Crystal record: LaZrAs (P4/nmm)

The starting structure is a calculated one from the Alexandria database (agm002071307).

VASP relaxed the cell in r2SCAN, with PBE PAW potentials (As, Zr_sv, La), a 450 eV cutoff, Gaussian smearing of 0.1 eV. That geometry also served for the hybrid HSE06 (VASP). A copy was also relaxed with PBEsol (VASP) and the machine-learned potential PET-MAD-S 1.6.

Computing times, on virtual CPUs of a shared Intel Xeon server
Method | k-points | One run
r2SCAN (VASP) | 9×9×5 | 4.4 min on 6 CPUs
PBEsol (VASP) | 9×9×5 | 1.7 min on 2 CPUs
r2SCAN-L (VASP) | 9×9×5 | 24 min on 4 CPUs
mBEEF (VASP) | 9×9×5 | 2.8 min on 4 CPUs
HSE06 (VASP) | 8×8×6 | 29 min on 16 CPUs
PET-MAD-S 1.6 | n/a | under 1 s on 1 CPU
One run is the wall time to compute the 6-atom cell from scratch, at fixed geometry with those k-points, plus any analysis of its bands, orbitals and charges, which differs between methods. HSE06 (VASP) takes its exact exchange from every second k-point along each axis.

HSE06 tends to make a metal's bands too wide and its moments too large, so a GGA is often nearer to measurement. The density of states is a broadened average over interpolated bands, and can be 20% or more from the value at the Fermi level itself.

The crystal is tetragonal (P4/nmm). Its primitive cell in JSON:
{"lattice_angstrom": [[4.2386, 0.0, 0.0], [0.0, 4.2386, 0.0], [0.0, 0.0, 8.3161]], "species": ["As", "As", "Zr", "Zr", "La", "La"], "fractional": [[0.5, 0.0, 0.762], [0.0, 0.5, 0.238], [0.0, 0.0, 0.0], [0.5, 0.5, 0.0], [0.5, 0.0, 0.356], [0.0, 0.5, 0.644]]}

At 0 K, PBEsol finds no imaginary vibration at the zone centre.

Property | Method and value
Formation energy (eV/atom) | r2SCAN gives −1.133, PBEsol gives −1.024, PET-MAD-S 1.6 gives −1.154
Volume per atom (Å³) | r2SCAN gives 24.90, PBEsol gives 23.94, PET-MAD-S 1.6 gives 24.67
Bulk modulus (GPa) | PET-MAD-S 1.6 gives 63
Density of states at E_F (states/eV per atom) | r2SCAN gives 0.80, HSE06 gives 0.57, PBEsol gives 0.81
Highest phonon at Γ (cm⁻¹) | PBEsol gives 250, PET-MAD-S 1.6 gives 229

It has no band gap in r2SCAN, and the states at the Fermi level are mainly La d and Zr d. It has none in HSE06 either. r2SCAN in the program GPAW has no result, as it didn't converge within the allowed steps.